BaAuZnGa2 (I-4m2)

The starting structure is a calculated one from the Alexandria database (agm005021735).

r2SCAN: meta-GGA DFT (VASP), gave the structure
PBEsol: plane-wave DFT (Quantum ESPRESSO), relaxed for itself
PET-OMat-S: machine-learned potential, relaxed for itself
N12: plane-wave DFT (VASP), at the r2SCAN geometry

Computing times, on virtual CPUs of a shared Intel Xeon server
Method | k-points | One run
r2SCAN (VASP) | 9×9×9 | not given
r2SCAN (GPAW) | 9×9×9 | 2.6 min on 8 CPUs
PBEsol (Quantum ESPRESSO) | 9×9×9 | not given
N12 (VASP) | 9×9×9 | not given
PET-OMat-S | n/a | under 1 s on 1 CPU
One run is the wall time to compute the 5-atom cell from scratch, at fixed geometry with those k-points, plus any analysis of its bands, orbitals and charges, which differs between methods.

N12 is a nonseparable gradient functional of the Minnesota family, fitted to molecules and solids. The density of states is a broadened average over interpolated bands, and can be 20% or more from the value at the Fermi level itself.

Property | Method and value
Formation energy (eV/atom) | r2SCAN gives −0.489, PBEsol gives −0.447, PET-OMat-S gives −0.442
Volume per atom (Å³) | r2SCAN gives 22.50, PBEsol gives 21.74, PET-OMat-S gives 23.35
Bulk modulus (GPa) | PET-OMat-S gives 48
Density of states at E_F (states/eV per atom) | r2SCAN gives 0.57, PBEsol gives 0.61, N12 gives 0.63

It has no band gap in r2SCAN.

At 0 K, PET-OMat-S finds a vibration that is very soft or unstable.

The crystal is tetragonal (I-4m2). Its primitive cell in JSON:
{"lattice_angstrom": [[-4.6222, 0.0, 0.0], [0.0, 4.6222, 0.0], [2.3111, -2.3111, -5.2649]], "species": ["Zn", "Ga", "Ga", "Ba", "Au"], "fractional": [[0.75, 0.25, 0.5], [0.6274, 0.6274, 0.2549], [0.3726, 0.3726, 0.7451], [0.0, 0.0, 0.0], [0.25, 0.75, 0.5]]}